Relaxed structures: LuF3

One point defect at a time was put into LuF3: F vacancy (next to 6 F and 3 Lu); F vacancy (next to 9 F and 3 Lu); Lu vacancy. The perfect cell has 24 atoms. Its lattice was held, and the atoms relaxed.

LuF3 (P-3c1), relaxed in PBE (VASP):
{"group": "P-3c1", "cell": {"a": 6.678, "c": 6.847}, "sites": [["F", "2a", 0, 0, 0.25], ["F", "4d", "1/3", "2/3", 0.1849], ["F", "12g", 0.0723, 0.3763, 0.4229], ["Lu", "6f", 0, 0.3473, 0.75]]}

A neutral F vacancy (next to 6 F and 3 Lu) in LuF3 (P-3c1), 24-atom cell, spin-polarized, relaxed in PBE (VASP):
{"group": "P321", "cell": {"a": 6.678, "c": 6.847}, "sites": [["F", "1a", 0, 0, 0], ["F", "2d", "1/3", "2/3", 0.4948], ["F", "2d", "1/3", "2/3", 0.9078], ["F", "6g", 0.0334, 0.7463, 0.6816], ["F", "6g", 0.0741, 0.4168, 0.1759], ["Lu", "3e", 0, 0.6519, 0], ["Lu", "3f", 0, 0.3068, 0.5]]}

A neutral F vacancy (next to 9 F and 3 Lu) in LuF3 (P-3c1), 24-atom cell, spin-polarized, relaxed in PBE (VASP):
{"group": "P3", "cell": {"a": 6.678, "c": 6.847}, "sites": [["F", "1a", 0, 0, 0.3224], ["F", "1a", 0, 0, 0.7604], ["F", "1b", "1/3", "2/3", 0.1752], ["F", "1c", "2/3", "1/3", 0.264], ["F", "1c", "2/3", "1/3", 0.8283], ["F", "3d", 0.0744, 0.6645, 0.9113], ["F", "3d", 0.0864, 0.4066, 0.4285], ["F", "3d", 0.3004, 0.0431, 0.0779], ["F", "3d", 0.3762, 0.2896, 0.5678], ["Lu", "3d", 0.0059, 0.3495, 0.7506], ["Lu", "3d", 0.0141, 0.6747, 0.2522]]}

A neutral Lu vacancy in LuF3 (P-3c1), 24-atom cell, spin-polarized, relaxed in PBE (VASP):
23
Lattice="6.6778 0 0 -3.3389 5.7832 0 0 0 6.8473" pbc="T T T"
F 5.117 1.753 0.536
F 2.574 3.348 0.606
F 2.35 0.403 0.714
F 0.056 3.889 1.095
Lu 4.41 0 1.712
F 6.67 0 1.712
Lu 4.503 3.754 1.666
Lu 1.164 2.029 1.757
F 3.395 1.894 2.329
F -0.989 5.38 2.709
F -0.765 2.435 2.817
F 1.778 4.03 2.887
F 4.693 0.567 3.867
F 1.326 1.813 3.917
F 4.058 3.673 3.931
F 0.042 3.97 4.762
F 6.333 0 5.135
Lu 2.145 3.509 5.115
Lu -1.194 2.274 5.156
F 3.381 1.813 5.509
F 0.719 2.11 6.34
F -2.013 3.97 6.354
F 1.354 5.216 6.404
